Computed properties of Ti3Ni2Ag3 (P-62m)

This crystal was built from Ti3Ni2Au3 (P-62m) by replacing Au by Ag.

Method
Our DFT code relaxed the cell in r2SCAN, with our DFT code's soft PAW datasets, plane waves to 500 eV, Gaussian smearing of 0.1 eV. A copy was also relaxed with the hybrid HSE06 (our DFT code), PBEsol (our DFT code) and the machine-learned potential MACE-MPA-0.

Computing times, on virtual CPUs of a shared AMD EPYC server
Method | k-points | One run
r2SCAN (our DFT code) | 7×7×13 | 86 s on 1 CPU
r2SCAN (GPAW) | 7×7×13 | not given
PBEsol (our DFT code) | 7×7×13 | 57 s on 1 CPU
r2SCAN+rVV10 (our DFT code) | 7×7×13 | 49 s on 1 CPU
HSE06 (our DFT code) | 6×6×11 | 61 s on 8 CPUs
MACE-MPA-0 | n/a | under 1 s on 1 CPU
PBEsol+DMFT (w2dynamics) | 16×8×8 | not given
One run is the wall time to compute the 8-atom cell from scratch, at fixed geometry with those k-points, plus any analysis of its bands, orbitals and charges, which differs between methods. DMFT's k-points and times are for primitive cells, which can have fewer atoms, and one run covers its bands and all the iterations of its loop.

The properties listed below are for a state with no moment on Ni. HSE06 tends to make a metal's bands too wide and its moments too large, so a GGA is often nearer to measurement. The density of states is a broadened average over interpolated bands, and can be 20% or more from the value at the Fermi level itself.

Structure
Hexagonal, P-62m (No. 189), with a = 6.891 Å, c = 2.970 Å
Ti 3f (0, 0.4253, 0)
Ni 2d (1/3, 2/3, 1/2)
Ag 3g (0, 0.7663, 1/2)

Properties
Property | r2SCAN | HSE06 | PBEsol | MACE-MPA-0
Formation energy (eV/atom) | −0.138 | −0.094 | −0.182 | −0.161
Volume per atom (Å³) | 15.27 | 15.28 | 14.88 | 15.60
Bulk modulus (GPa) | n/a | n/a | 145 | 114
Density of states at E_F (states/eV per atom) | 0.73 | 0.49 | 0.90 | n/a
Shear modulus (GPa) | n/a | n/a | 49 | 38
Debye temperature from elasticity (K) | n/a | n/a | 333 | 295
Highest phonon at Γ (cm⁻¹) | n/a | n/a | 251 | 202

It has no band gap in r2SCAN, and the states at the Fermi level are mainly Ti d. It has none in HSE06 either. Dynamical mean-field theory (PBEsol+DMFT in w2dynamics; U = 8.5 eV and J = 0.93 eV on Ni d; U = 3.7 eV and J = 0.57 eV on Ti d) describes the paramagnet at 600 K. Such results depend on U and J. The paramagnet is a Fermi liquid. It has a mass enhancement of 1.3 and no large unscreened d moment.

Stability
At 0 K, PBEsol finds an imaginary vibration in a supercell of 128 atoms, which may only come from too few k-points.